Relaxed structures: CaHfS3

Films of CaHfS3 with (100) faces were cut to different thicknesses. Each has the bulk's composition, and bare surfaces. The in-plane lattice was held at the bulk's, and all atoms relaxed.

CaHfS3 (Pnma), relaxed in HSE06:
{"group": "Pnma", "cell": {"a": 6.995, "b": 9.571, "c": 6.546}, "sites": [["Ca", "4c", 0.0894, 0.25, 0.4686], ["Hf", "4a", 0, 0, 0], ["S", "4c", 0.0331, 0.75, 0.1212], ["S", "8d", 0.1917, 0.5615, 0.6852]]}

The (100) surface of CaHfS3 (Pnma), 3.5 Å film, relaxed in HSE06:
10
Lattice="9.5685 0 0 0 6.549 0 0 0 15.6308" pbc="T T F"
S 4.798 5.378 6.674
S 9.555 5.378 6.674
S 7.176 2.943 7.158
Ca 7.176 0.23 7.694
Hf 0 3.274 7.815
Hf 4.784 3.274 7.815
Ca 2.392 6.319 7.937
S 2.392 3.606 8.473
S 0.014 1.171 8.957
S 4.77 1.171 8.957

The (100) surface of CaHfS3 (Pnma), 3.5 Å film, relaxed in PBEsol:
10
Lattice="9.471 0 0 0 6.4416 0 0 0 15.6308" pbc="T T F"
S 0.008 5.321 6.663
S 4.728 5.321 6.663
S 7.103 2.915 7.139
Ca 7.103 0.218 7.688
Hf 0 3.221 7.815
Hf 4.735 3.221 7.815
Ca 2.368 6.224 7.943
S 2.368 3.527 8.491
S 4.743 1.121 8.968
S 9.463 1.121 8.968

The (100) surface of CaHfS3 (Pnma), 3.5 Å film, relaxed in r2SCAN:
10
Lattice="9.5636 0 0 0 6.529 0 0 0 15.6308" pbc="T T F"
S 4.788 5.367 6.658
S 9.557 5.367 6.658
S 7.173 2.937 7.16
Ca 7.173 0.22 7.696
Hf 0 3.265 7.815
Hf 4.782 3.265 7.815
Ca 2.391 6.309 7.935
S 2.391 3.592 8.47
S 0.006 1.162 8.973
S 4.776 1.162 8.973

The (100) surface of CaHfS3 (Pnma), 7.0 Å film, relaxed in HSE06:
20
Lattice="9.5685 0 0 0 6.549 0 0 0 19.1065" pbc="T T F"
S 5.048 5.481 6.598
S 9.305 5.481 6.598
S 7.176 2.542 7.44
Ca 2.392 6.256 7.414
S 2.392 3.563 7.755
Hf 4.936 3.549 7.926
Hf 9.417 3.549 7.926
Ca 7.176 6.421 8.341
S 0.521 1.227 9.038
S 4.264 1.227 9.038
S 5.305 4.501 10.068
S 9.048 4.501 10.068
Ca 2.392 3.146 10.765
Hf 0.151 0.274 11.181
Hf 4.633 0.274 11.181
S 7.176 0.288 11.351
Ca 7.176 2.982 11.693
S 2.392 5.816 11.667
S 0.264 2.206 12.509
S 4.52 2.206 12.509

The (100) surface of CaHfS3 (Pnma), 7.0 Å film, relaxed in PBEsol:
20
Lattice="9.471 0 0 0 6.4416 0 0 0 19.1065" pbc="T T F"
S 5.001 5.451 6.641
S 9.205 5.451 6.641
S 7.103 2.478 7.405
Ca 2.368 6.161 7.448
S 2.368 3.451 7.668
Hf 4.886 3.475 7.9
Hf 9.32 3.475 7.9
Ca 7.103 6.303 8.421
S 0.508 1.202 9.07
S 4.227 1.202 9.07
S 5.244 4.423 10.036
S 8.963 4.423 10.036
Ca 2.368 3.082 10.685
Hf 0.151 0.255 11.206
Hf 4.585 0.255 11.206
S 7.103 0.23 11.438
Ca 7.103 2.94 11.658
S 2.368 5.699 11.701
S 0.266 2.23 12.466
S 4.47 2.23 12.466

The (100) surface of CaHfS3 (Pnma), 7.0 Å film, relaxed in r2SCAN:
20
Lattice="9.5636 0 0 0 6.529 0 0 0 19.1065" pbc="T T F"
S 5.057 5.476 6.598
S 9.288 5.476 6.598
S 7.173 2.525 7.423
Ca 2.391 6.251 7.401
S 2.391 3.546 7.716
Hf 4.935 3.531 7.911
Hf 9.411 3.531 7.911
Ca 7.173 6.397 8.363
S 0.523 1.22 9.057
S 4.259 1.22 9.057
S 5.304 4.484 10.05
S 9.041 4.484 10.05
Ca 2.391 3.132 10.743
Hf 0.153 0.267 11.196
Hf 4.629 0.267 11.196
S 7.173 0.282 11.391
Ca 7.173 2.987 11.706
S 2.391 5.79 11.683
S 0.276 2.212 12.508
S 4.506 2.212 12.508

The (100) surface of CaHfS3 (Pnma), 10.4 Å film, relaxed in HSE06:
30
Lattice="9.5685 0 0 0 6.549 0 0 0 22.5821" pbc="T T F"
S 5.032 5.451 6.635
S 9.321 5.451 6.635
S 7.176 2.512 7.233
Ca 2.392 6.257 7.572
S 2.392 3.507 7.685
Hf 4.966 3.465 7.872
Hf 9.387 3.465 7.872
Ca 7.176 6.483 8.313
S 0.482 1.195 9.125
S 4.302 1.195 9.125
S 5.412 4.444 10.025
S 8.941 4.444 10.025
Ca 2.392 2.994 10.501
S 7.176 0.826 11.154
Hf 0 0 11.291
Hf 4.784 0 11.291
S 2.392 5.723 11.428
Ca 7.176 3.555 12.081
S 0.627 2.105 12.557
S 4.157 2.105 12.557
S 5.266 5.354 13.458
S 9.086 5.354 13.458
Ca 2.392 0.066 14.269
Hf 0.181 3.084 14.71
Hf 4.603 3.084 14.71
S 7.176 3.042 14.897
Ca 7.176 0.292 15.01
S 2.392 4.037 15.349
S 0.248 1.098 15.948
S 4.537 1.098 15.948

The (100) surface of CaHfS3 (Pnma), 10.4 Å film, relaxed in PBEsol:
30
Lattice="9.471 0 0 0 6.4416 0 0 0 22.5821" pbc="T T F"
S 4.986 5.405 6.687
S 9.221 5.405 6.687
S 7.103 2.459 7.233
Ca 2.368 6.16 7.571
S 2.368 3.428 7.666
Hf 4.915 3.394 7.888
Hf 9.292 3.394 7.888
Ca 7.103 6.369 8.383
S 0.475 1.161 9.129
S 4.26 1.161 9.129
S 5.366 4.348 10.038
S 8.84 4.348 10.038
Ca 2.368 2.937 10.477
S 7.103 0.826 11.163
Hf 0 0 11.291
Hf 4.735 0 11.291
S 2.368 5.615 11.419
Ca 7.103 3.505 12.105
S 0.631 2.093 12.544
S 4.105 2.093 12.544
S 5.211 5.281 13.453
S 8.995 5.281 13.453
Ca 2.368 0.073 14.199
Hf 0.179 3.048 14.694
Hf 4.556 3.048 14.694
S 7.103 3.014 14.916
Ca 7.103 0.282 15.011
S 2.368 3.983 15.349
S 0.25 1.037 15.895
S 4.485 1.037 15.895

The (100) surface of CaHfS3 (Pnma), 10.4 Å film, relaxed in r2SCAN:
30
Lattice="9.5636 0 0 0 6.529 0 0 0 22.5821" pbc="T T F"
S 5.041 5.442 6.63
S 9.304 5.442 6.63
S 7.173 2.503 7.235
Ca 2.391 6.254 7.539
S 2.391 3.503 7.67
Hf 4.963 3.453 7.869
Hf 9.383 3.453 7.869
Ca 7.173 6.462 8.323
S 0.486 1.187 9.124
S 4.296 1.187 9.124
S 5.409 4.425 10.022
S 8.936 4.425 10.022
Ca 2.391 2.985 10.494
S 7.173 0.83 11.15
Hf 0 0 11.291
Hf 4.782 0 11.291
S 2.391 5.699 11.432
Ca 7.173 3.544 12.088
S 0.628 2.104 12.56
S 4.154 2.104 12.56
S 5.268 5.342 13.458
S 9.077 5.342 13.458
Ca 2.391 0.067 14.259
Hf 0.181 3.076 14.713
Hf 4.601 3.076 14.713
S 7.173 3.026 14.912
Ca 7.173 0.275 15.043
S 2.391 4.026 15.347
S 0.26 1.087 15.952
S 4.522 1.087 15.952

The (100) surface of CaHfS3 (Pnma), 13.9 Å film, relaxed in HSE06:
40
Lattice="9.5685 0 0 0 6.549 0 0 0 26.0577" pbc="T T F"
S 5.025 5.458 6.602
S 9.328 5.458 6.602
S 7.176 2.54 7.269
Ca 2.392 6.26 7.509
S 2.392 3.533 7.715
Hf 4.955 3.495 7.885
Hf 9.398 3.495 7.885
Ca 7.176 6.47 8.247
S 0.518 1.21 9.094
S 4.266 1.21 9.094
S 5.374 4.473 10.03
S 8.979 4.473 10.03
Ca 2.392 3.011 10.576
S 7.176 0.802 11.011
Hf 0.008 0.117 11.247
Hf 4.776 0.117 11.247
S 2.392 5.743 11.421
Ca 7.176 3.439 11.988
S 0.597 2.094 12.623
S 4.187 2.094 12.623
S 5.381 5.369 13.435
S 8.971 5.369 13.435
Ca 2.392 0.165 14.07
S 7.176 2.468 14.637
Hf 4.793 3.391 14.81
Hf 9.56 3.391 14.81
S 2.392 4.077 15.047
Ca 7.176 6.285 15.482
S 0.59 1.198 16.028
S 4.194 1.198 16.028
S 5.302 4.484 16.964
S 9.05 4.484 16.964
Ca 2.392 3.195 17.81
Hf 0.171 0.221 18.173
Hf 4.614 0.221 18.173
S 7.176 0.259 18.343
Ca 7.176 2.985 18.549
S 2.392 5.815 18.789
S 0.24 2.183 19.456
S 4.544 2.183 19.456

The (100) surface of CaHfS3 (Pnma), 13.9 Å film, relaxed in PBEsol:
40
Lattice="9.471 0 0 0 6.4416 0 0 0 26.0577" pbc="T T F"
S 4.981 5.407 6.662
S 9.226 5.407 6.662
S 7.103 2.48 7.285
Ca 2.368 6.162 7.515
S 2.368 3.449 7.697
Hf 4.904 3.42 7.909
Hf 9.303 3.42 7.909
Ca 7.103 6.348 8.336
S 0.514 1.171 9.11
S 4.221 1.171 9.11
S 5.321 4.384 10.048
S 8.886 4.384 10.048
Ca 2.368 2.954 10.547
S 7.103 0.797 11.047
Hf 0.013 0.113 11.268
Hf 4.723 0.113 11.268
S 2.368 5.63 11.443
Ca 7.103 3.407 12.012
S 0.603 2.1 12.607
S 4.132 2.1 12.607
S 5.339 5.321 13.451
S 8.868 5.321 13.451
Ca 2.368 0.186 14.045
S 7.103 2.409 14.615
Hf 4.748 3.334 14.789
Hf 9.458 3.334 14.789
S 2.368 4.018 15.01
Ca 7.103 6.175 15.51
S 0.585 1.163 16.009
S 4.15 1.163 16.009
S 5.25 4.392 16.948
S 8.957 4.392 16.948
Ca 2.368 3.127 17.722
Hf 0.168 0.199 18.148
Hf 4.567 0.199 18.148
S 7.103 0.228 18.361
Ca 7.103 2.941 18.543
S 2.368 5.701 18.773
S 0.245 2.186 19.396
S 4.49 2.186 19.396

The (100) surface of CaHfS3 (Pnma), 13.9 Å film, relaxed in r2SCAN:
40
Lattice="9.5636 0 0 0 6.529 0 0 0 26.0577" pbc="T T F"
S 5.034 5.447 6.596
S 9.311 5.447 6.596
S 7.173 2.527 7.268
Ca 2.391 6.255 7.477
S 2.391 3.525 7.693
Hf 4.952 3.48 7.878
Hf 9.393 3.48 7.878
Ca 7.173 6.445 8.261
S 0.521 1.199 9.093
S 4.261 1.199 9.093
S 5.373 4.454 10.021
S 8.972 4.454 10.021
Ca 2.391 3.001 10.561
S 7.173 0.804 11.016
Hf 0.009 0.114 11.248
Hf 4.772 0.114 11.248
S 2.391 5.717 11.427
Ca 7.173 3.436 11.991
S 0.599 2.097 12.616
S 4.183 2.097 12.616
S 5.38 5.361 13.442
S 8.965 5.361 13.442
Ca 2.391 0.172 14.066
S 7.173 2.452 14.631
Hf 4.791 3.379 14.809
Hf 9.554 3.379 14.809
S 2.391 4.069 15.041
Ca 7.173 6.265 15.496
S 0.591 1.189 16.037
S 4.191 1.189 16.037
S 5.303 4.463 16.964
S 9.043 4.463 16.964
Ca 2.391 3.18 17.797
Hf 0.17 0.216 18.18
Hf 4.611 0.216 18.18
S 7.173 0.261 18.365
Ca 7.173 2.99 18.58
S 2.391 5.791 18.79
S 0.252 2.182 19.462
S 4.53 2.182 19.462
